Relaxed structures: NpNi2Si2

One point defect at a time was put into NpNi2Si2: Si vacancy; Ni vacancy; C interstitial. The perfect cell has 40 atoms. In each cell the atoms and the lattice relaxed.

NpNi2Si2 (I4/mmm), spin-polarized, relaxed in r2SCAN:
{"group": "I4/mmm", "cell": {"a": 3.931, "c": 9.658}, "sites": [["Ni", "4d", 0, 0.5, 0.25], ["Np", "2a", 0, 0, 0], ["Si", "4e", 0, 0, 0.3742]]}

A neutral Si vacancy in NpNi2Si2 (I4/mmm), 40-atom cell, spin-polarized, relaxed in PBEsol:
{"group": "I4mm", "cell": {"a": 7.675, "c": 19.265}, "sites": [["Ni", "8d", 0, 0.2395, 0.3722], ["Ni", "8d", 0, 0.2491, 0.8753], ["Ni", "8d", 0, 0.2495, 0.6261], ["Ni", "8d", 0, 0.2523, 0.1243], ["Np", "2a", 0, 0, 0.4984], ["Np", "2a", 0, 0, 0.9999], ["Np", "4b", 0, 0.5, 0.4981], ["Np", "8c", 0.2415, 0.2415, 0.2531], ["Si", "2a", 0, 0, 0.186], ["Si", "2a", 0, 0, 0.69], ["Si", "2a", 0, 0, 0.8113], ["Si", "4b", 0, 0.5, 0.1893], ["Si", "4b", 0, 0.5, 0.3137], ["Si", "8c", 0.2485, 0.2485, 0.4379], ["Si", "8c", 0.2489, 0.2489, 0.5613]]}

A neutral Si vacancy in NpNi2Si2 (I4/mmm), 40-atom cell, spin-polarized, relaxed in r2SCAN (doubtful):
{"group": "I4mm", "cell": {"a": 7.851, "c": 19.376}, "sites": [["Ni", "8d", 0, 0.2484, 0.6262], ["Ni", "8d", 0, 0.2501, 0.8753], ["Ni", "8d", 0, 0.2505, 0.3754], ["Ni", "8d", 0, 0.2531, 0.1237], ["Np", "2a", 0, 0, 0.4985], ["Np", "2a", 0, 0, 0.9995], ["Np", "4b", 0, 0.5, 0.4989], ["Np", "8c", 0.2428, 0.2428, 0.2517], ["Si", "2a", 0, 0, 0.1822], ["Si", "2a", 0, 0, 0.6883], ["Si", "2a", 0, 0, 0.8124], ["Si", "4b", 0, 0.5, 0.1866], ["Si", "4b", 0, 0.5, 0.3131], ["Si", "8c", 0.2493, 0.2493, 0.5635], ["Si", "8c", 0.2494, 0.2494, 0.4366]]}

A neutral Ni vacancy in NpNi2Si2 (I4/mmm), 40-atom cell, spin-polarized, relaxed in PBEsol:
{"group": "I-4m2", "cell": {"a": 7.729, "c": 19.087}, "sites": [["Ni", "2b", 0, 0, 0.5], ["Ni", "2c", 0, 0.5, 0.25], ["Ni", "2d", 0, 0.5, 0.75], ["Ni", "4e", 0, 0, 0.2488], ["Ni", "4f", 0, 0.5, 0.5009], ["Ni", "8g", 0.2452, 0.2452, 0.5], ["Ni", "8h", 0.2481, 0.2519, 0.75], ["Np", "8i", 0, 0.2515, 0.1246], ["Np", "8i", 0, 0.2543, 0.6235], ["Si", "8i", 0, 0.2305, 0.9425], ["Si", "8i", 0, 0.2481, 0.3124], ["Si", "8i", 0, 0.2498, 0.8155], ["Si", "8i", 0, 0.2501, 0.4359]]}

A neutral C interstitial in NpNi2Si2 (I4/mmm), 40-atom cell, spin-polarized, relaxed in PBEsol:
{"group": "I4/mmm", "cell": {"a": 7.698, "c": 19.751}, "sites": [["C", "2b", 0, 0, 0.5], ["Ni", "16n", 0, 0.247, 0.1237], ["Ni", "16n", 0, 0.2688, 0.3688], ["Np", "4d", 0, 0.5, 0.25], ["Np", "4e", 0, 0, 0.2499], ["Np", "8h", 0.2351, 0.2351, 0.5], ["Si", "4e", 0, 0, 0.0598], ["Si", "4e", 0, 0, 0.4105], ["Si", "8g", 0, 0.5, 0.0607], ["Si", "16m", 0.247, 0.247, 0.1893]]}
